Relaxed structures: TiV2CrC4

Biaxial strain was applied to TiV2CrC4 in the (0001) plane. Positive strain is tensile. The atoms and the rest of the lattice relaxed, so that the only stress is the imposed one.

TiV2CrC4 (R3m), relaxed in r2SCAN (VASP):
{"group": "R3m", "cell": {"a": 2.945, "c": 28.919}, "sites": [["C", "3a", 0, 0, 0.1263], ["C", "3a", 0, 0, 0.3769], ["C", "3a", 0, 0, 0.6216], ["C", "3a", 0, 0, 0.875], ["Cr", "3a", 0, 0, 0.2491], ["Ti", "3a", 0, 0, 0.9991], ["V", "3a", 0, 0, 0.5], ["V", "3a", 0, 0, 0.752]]}

TiV2CrC4 (R3m), -0.75% biaxial strain in the (0001) plane, relaxed in r2SCAN (VASP):
{"group": "R3m", "cell": {"a": 2.923, "c": 29.047}, "sites": [["C", "3a", 0, 0, 0.1263], ["C", "3a", 0, 0, 0.3769], ["C", "3a", 0, 0, 0.6217], ["C", "3a", 0, 0, 0.875], ["Cr", "3a", 0, 0, 0.2492], ["Ti", "3a", 0, 0, 0.9991], ["V", "3a", 0, 0, 0.4999], ["V", "3a", 0, 0, 0.752]]}

TiV2CrC4 (R3m), -0.75% biaxial strain in the (0001) plane, relaxed in PBEsol (VASP):
{"group": "R3m", "cell": {"a": 2.901, "c": 28.839}, "sites": [["C", "3a", 0, 0, 0.1248], ["C", "3a", 0, 0, 0.3785], ["C", "3a", 0, 0, 0.6231], ["C", "3a", 0, 0, 0.8737], ["Cr", "3a", 0, 0, 0.7508], ["Ti", "3a", 0, 0, 0.0009], ["V", "3a", 0, 0, 0.248], ["V", "3a", 0, 0, 0.5002]]}

TiV2CrC4 (R3m), +0.75% biaxial strain in the (0001) plane, relaxed in r2SCAN (VASP):
{"group": "R3m", "cell": {"a": 2.967, "c": 28.785}, "sites": [["C", "3a", 0, 0, 0.1263], ["C", "3a", 0, 0, 0.3769], ["C", "3a", 0, 0, 0.6216], ["C", "3a", 0, 0, 0.875], ["Cr", "3a", 0, 0, 0.249], ["Ti", "3a", 0, 0, 0.999], ["V", "3a", 0, 0, 0.5002], ["V", "3a", 0, 0, 0.752]]}

TiV2CrC4 (R3m), +0.75% biaxial strain in the (0001) plane, relaxed in PBEsol (VASP):
{"group": "R3m", "cell": {"a": 2.945, "c": 28.549}, "sites": [["C", "3a", 0, 0, 0.1264], ["C", "3a", 0, 0, 0.3768], ["C", "3a", 0, 0, 0.6213], ["C", "3a", 0, 0, 0.8753], ["Cr", "3a", 0, 0, 0.249], ["Ti", "3a", 0, 0, 0.999], ["V", "3a", 0, 0, 0.5002], ["V", "3a", 0, 0, 0.752]]}

TiV2CrC4 (R3m), +1.5% biaxial strain in the (0001) plane, relaxed in r2SCAN (VASP):
{"group": "R3m", "cell": {"a": 2.989, "c": 28.645}, "sites": [["C", "3a", 0, 0, 0.1264], ["C", "3a", 0, 0, 0.3768], ["C", "3a", 0, 0, 0.6215], ["C", "3a", 0, 0, 0.8751], ["Cr", "3a", 0, 0, 0.2489], ["Ti", "3a", 0, 0, 0.9989], ["V", "3a", 0, 0, 0.5004], ["V", "3a", 0, 0, 0.752]]}

TiV2CrC4 (R3m), +1.5% biaxial strain in the (0001) plane, relaxed in PBEsol (VASP):
{"group": "R3m", "cell": {"a": 2.967, "c": 28.395}, "sites": [["C", "3a", 0, 0, 0.1246], ["C", "3a", 0, 0, 0.3788], ["C", "3a", 0, 0, 0.6232], ["C", "3a", 0, 0, 0.8736], ["Cr", "3a", 0, 0, 0.7512], ["Ti", "3a", 0, 0, 0.0011], ["V", "3a", 0, 0, 0.248], ["V", "3a", 0, 0, 0.4996]]}

TiV2CrC4 (R3m), +1.5% biaxial strain in the (0001) plane, other dimensions held, relaxed in r2SCAN (VASP):
{"group": "R3m", "cell": {"a": 2.989, "c": 28.918}, "sites": [["C", "3a", 0, 0, 0.1263], ["C", "3a", 0, 0, 0.3769], ["C", "3a", 0, 0, 0.6216], ["C", "3a", 0, 0, 0.875], ["Cr", "3a", 0, 0, 0.249], ["Ti", "3a", 0, 0, 0.999], ["V", "3a", 0, 0, 0.5002], ["V", "3a", 0, 0, 0.752]]}

TiV2CrC4 (R3m), +1.5% biaxial strain in the (0001) plane, other dimensions held, relaxed in PBEsol (VASP):
{"group": "R3m", "cell": {"a": 2.967, "c": 28.696}, "sites": [["C", "3a", 0, 0, 0.1247], ["C", "3a", 0, 0, 0.3787], ["C", "3a", 0, 0, 0.6232], ["C", "3a", 0, 0, 0.8736], ["Cr", "3a", 0, 0, 0.751], ["Ti", "3a", 0, 0, 0.001], ["V", "3a", 0, 0, 0.248], ["V", "3a", 0, 0, 0.4998]]}
